Monoclinic YSc2Al2N5 from first principles

The starting structure is that of ScN (Fm-3m), with 2/5 of the Sc replaced by Al and 1/5 of the Sc replaced by Y in one ordered arrangement.

The geometry is from PBE (Quantum ESPRESSO, 50 Ry cutoff) under symmetry constraints. Single-point runs followed with r2SCAN (VASP). Values from the machine-learned potential PET-OMAD-S+D3(BJ) follow a separate relaxation.

Computing times, on virtual CPUs of a shared server
Method | k-points | One run
PBE (Quantum ESPRESSO) | 8×8×8 | 3.2 min on 8 CPUs
r2SCAN (VASP) | 8×8×8 | not given
PET-OMAD-S+D3(BJ) | n/a | under 1 s on 1 CPU
One run is the wall time to compute the 10-atom cell from scratch, at fixed geometry with those k-points, plus any analysis of its bands, orbitals and charges, which differs between methods.

A machine-learned potential finds that this structure, once disturbed, distorts and gains at least 74 meV per atom.

Property | Method and value
Band gap (eV) | PBE gives 0.62, r2SCAN gives 1.01
Formation energy (eV/atom) | PBE gives −1.426, PET-OMAD-S+D3(BJ) gives −1.731
Volume per atom (Å³) | PBE gives 11.10, PET-OMAD-S+D3(BJ) gives 10.50
Bulk modulus (GPa) | PET-OMAD-S+D3(BJ) gives 203
Harmonic-mean electron mass (m_e) | PBE gives 0.327
Harmonic-mean hole mass (m_e) | PBE gives 0.44

In PBE the gap is indirect; the valence edge is mainly N p; the conduction edge is mainly Sc d and Y d.

At 0 K, PET-OMAD-S+D3(BJ) finds no imaginary vibration in a supercell of 40 atoms.

The crystal is monoclinic, Cm (No. 8), with a = 10.439 Å, b = 3.147 Å, c = 7.747 Å, β = 119.3°. Its sites are N 2a (0.7931, 0, 0.693), 2a (0.9982, 0, 0.515), 2a (0.2108, 0, 0.320), 2a (0.3942, 0, 0.105), 2a (0.6041, 0, 0.873); Al 2a (0.1896, 0, 0.789), 2a (0.4002, 0, 0.592); Sc 2a (0.6055, 0, 0.413), 2a (0.8066, 0, 0.210); Y 2a (0.9977, 0, 0.989). Y has 6 N at 2.24 to 2.44 Å; Sc has 6 N at 2.09 to 2.43 Å; Al has 6 N at 2.06 to 2.33 Å.